Relaxed structures: La2Ni2GeSi

In La2Ni2GeSi, every La atom was replaced by Y or Nd. Each began in the structure of La2Ni2GeSi, and the atoms and the lattice relaxed within its symmetry.

La2Ni2GeSi (P-6m2), relaxed in PBEsol+U (VASP):
{"group": "P-6m2", "cell": {"a": 4.053, "c": 8.523}, "sites": [["Ge", "1d", "1/3", "2/3", 0.5], ["La", "2g", 0, 0, 0.2477], ["Ni", "1c", "1/3", "2/3", 0], ["Ni", "1f", "2/3", "1/3", 0.5], ["Si", "1e", "2/3", "1/3", 0]]}

La2Ni2GeSi (P-6m2), relaxed in LDA (CP2K):
{"group": "P-6m2", "cell": {"a": 3.995, "c": 8.578}, "sites": [["Ge", "1d", "1/3", "2/3", 0.5], ["La", "2g", 0, 0, 0.2478], ["Ni", "1c", "1/3", "2/3", 0], ["Ni", "1f", "2/3", "1/3", 0.5], ["Si", "1e", "2/3", "1/3", 0]]}

Y2Ni2GeSi (P-6m2), unstable to distortion according to a learned potential, relaxed in PBEsol (our DFT code):
{"group": "P-6m2", "cell": {"a": 4.097, "c": 7.21}, "sites": [["Ge", "1d", "1/3", "2/3", 0.5], ["Ni", "1c", "1/3", "2/3", 0], ["Ni", "1f", "2/3", "1/3", 0.5], ["Si", "1e", "2/3", "1/3", 0], ["Y", "2g", 0, 0, 0.248]]}

Y2Ni2GeSi (P-6m2), unstable to distortion according to a learned potential, relaxed in PBEsol+U (VASP):
{"group": "P-6m2", "cell": {"a": 4.102, "c": 7.186}, "sites": [["Ge", "1d", "1/3", "2/3", 0.5], ["Ni", "1c", "1/3", "2/3", 0], ["Ni", "1f", "2/3", "1/3", 0.5], ["Si", "1e", "2/3", "1/3", 0], ["Y", "2g", 0, 0, 0.248]]}

Y2Ni2GeSi (P-6m2), unstable to distortion according to a learned potential, relaxed in r2SCAN (our DFT code) (doubtful: it relaxed to a cell whose proportions differ from the given one's by over 8%):
{"group": "P-6m2", "cell": {"a": 3.99, "c": 8.024}, "sites": [["Ge", "1d", "1/3", "2/3", 0.5], ["Ni", "1c", "1/3", "2/3", 0], ["Ni", "1f", "2/3", "1/3", 0.5], ["Si", "1e", "2/3", "1/3", 0], ["Y", "2g", 0, 0, 0.2464]]}

Y2Ni2GeSi (P-6m2), unstable to distortion according to a learned potential, relaxed in HSE06 (our DFT code):
{"group": "P-6m2", "cell": {"a": 4.157, "c": 7.139}, "sites": [["Ge", "1d", "1/3", "2/3", 0.5], ["Ni", "1c", "1/3", "2/3", 0], ["Ni", "1f", "2/3", "1/3", 0.5], ["Si", "1e", "2/3", "1/3", 0], ["Y", "2g", 0, 0, 0.2479]]}

Y2Ni2GeSi (P-6m2), unstable to distortion according to a learned potential, relaxed in LDA (CP2K):
{"group": "P-6m2", "cell": {"a": 4.036, "c": 7.183}, "sites": [["Ge", "1d", "1/3", "2/3", 0.5], ["Ni", "1c", "1/3", "2/3", 0], ["Ni", "1f", "2/3", "1/3", 0.5], ["Si", "1e", "2/3", "1/3", 0], ["Y", "2g", 0, 0, 0.2482]]}

Nd2Ni2GeSi (P-6m2), spin-polarized, relaxed in r2SCAN (our DFT code):
{"group": "P-6m2", "cell": {"a": 4.05, "c": 8.376}, "sites": [["Ge", "1d", "1/3", "2/3", 0.5], ["Nd", "2g", 0, 0, 0.247], ["Ni", "1c", "1/3", "2/3", 0], ["Ni", "1f", "2/3", "1/3", 0.5], ["Si", "1e", "2/3", "1/3", 0]]}

Nd2Ni2GeSi (P-6m2), spin-polarized, relaxed in HSE06 (our DFT code):
{"group": "P-6m2", "cell": {"a": 4.071, "c": 8.249}, "sites": [["Ge", "1d", "1/3", "2/3", 0.5], ["Nd", "2g", 0, 0, 0.245], ["Ni", "1c", "1/3", "2/3", 0], ["Ni", "1f", "2/3", "1/3", 0.5], ["Si", "1e", "2/3", "1/3", 0]]}

Y2Ni2GeSi (P-6m2), held on the lattice of La2Ni2GeSi, relaxed in PBEsol (our DFT code):
{"group": "P-6m2", "cell": {"a": 4.053, "c": 8.524}, "sites": [["Ge", "1d", "1/3", "2/3", 0.5], ["Ni", "1c", "1/3", "2/3", 0], ["Ni", "1f", "2/3", "1/3", 0.5], ["Si", "1e", "2/3", "1/3", 0], ["Y", "2g", 0, 0, 0.2448]]}

Y2Ni2GeSi (P-6m2), held on the lattice of La2Ni2GeSi, relaxed in PBEsol+U (VASP):
{"group": "P-6m2", "cell": {"a": 4.053, "c": 8.523}, "sites": [["Ge", "1d", "1/3", "2/3", 0.5], ["Ni", "1c", "1/3", "2/3", 0], ["Ni", "1f", "2/3", "1/3", 0.5], ["Si", "1e", "2/3", "1/3", 0], ["Y", "2g", 0, 0, 0.2448]]}

Y2Ni2GeSi (P-6m2), held on the lattice of La2Ni2GeSi, relaxed in r2SCAN (our DFT code):
{"group": "P-6m2", "cell": {"a": 4.083, "c": 8.702}, "sites": [["Ge", "1d", "1/3", "2/3", 0.5], ["Ni", "1c", "1/3", "2/3", 0], ["Ni", "1f", "2/3", "1/3", 0.5], ["Si", "1e", "2/3", "1/3", 0], ["Y", "2g", 0, 0, 0.2449]]}

Y2Ni2GeSi (P-6m2), held on the lattice of La2Ni2GeSi, relaxed in HSE06 (our DFT code):
{"group": "P-6m2", "cell": {"a": 4.09, "c": 8.666}, "sites": [["Ge", "1d", "1/3", "2/3", 0.5], ["Ni", "1c", "1/3", "2/3", 0], ["Ni", "1f", "2/3", "1/3", 0.5], ["Si", "1e", "2/3", "1/3", 0], ["Y", "2g", 0, 0, 0.2454]]}
